Crystal record: RbGaGeBr2Cl4 (C2)

This crystal was built from RbScGeBr6 (P312) by replacing Sc by Ga, then replacing 66.7% of the Br by Cl in an ordered pattern.

Method
The geometry is from PBEsol (our DFT code, 420 eV cutoff) under symmetry constraints. Single-point runs followed with the hybrid HSE06 (VASP). Values from the machine-learned potential MACE-MPA-0 follow a separate relaxation.

Computing times, on virtual CPUs of a shared AMD EPYC server
Method | k-points | One run
PBEsol (our DFT code) | 4×4×3 | 37 s on 1 CPU
r2SCAN (our DFT code) | 4×4×3 | 38 s on 1 CPU
SCAN+rVV10 (VASP) | 4×4×3 | not given
TPSSh (VASP) | 2×2×2 | not given
HSE06 (VASP) | 2×2×2 | not given
MACE-MPA-0 | n/a | under 1 s on 1 CPU
One run is the wall time to compute the 9-atom cell from scratch, at fixed geometry with those k-points, plus any analysis of its bands, orbitals and charges, which differs between methods.

The formation energy's elemental references include the Br2 molecule.

Structure
The crystal is monoclinic (C2). Its primitive cell in extended XYZ format, in Å:
9
Lattice="6.8007 0 0.2317 -3.4004 5.6717 -0.1158 0.2523 0 7.2841" pbc="T T T"
Ga 0.126 3.74 3.642
Ge 3.527 1.873 3.758
Cl -1.037 2.128 4.932
Cl -0.857 5.453 4.949
Cl 1.109 5.453 2.335
Cl 1.289 2.128 2.352
Br 2.048 3.631 5.318
Br -1.795 3.631 1.967
Rb 0 0.323 0

Stability
At 0 K, PBEsol finds a vibration that is very soft or unstable.

Properties
Property | Method and value
Band gap (eV) | PBEsol gives 2.38, HSE06 gives 3.47
Formation energy (eV/atom) | PBEsol gives −1.189, MACE-MPA-0 gives −1.244
Volume per atom (Å³) | PBEsol gives 31.18, MACE-MPA-0 gives 33.98
Harmonic-mean electron mass (m_e) | PBEsol gives 0.955
Harmonic-mean hole mass (m_e) | PBEsol gives 3.55

In PBEsol the gap is indirect; the valence edge is mainly Cl p, Br p and Ge s; the conduction edge is mainly Ga s and Cl p. Local-orbital PBEsol+D3(BJ) in the program GPAW disagrees on the harmonic-mean electron mass, giving 2.612 m_e. LDA in the program VASP disagrees on the harmonic-mean hole mass, giving 2.27 m_e.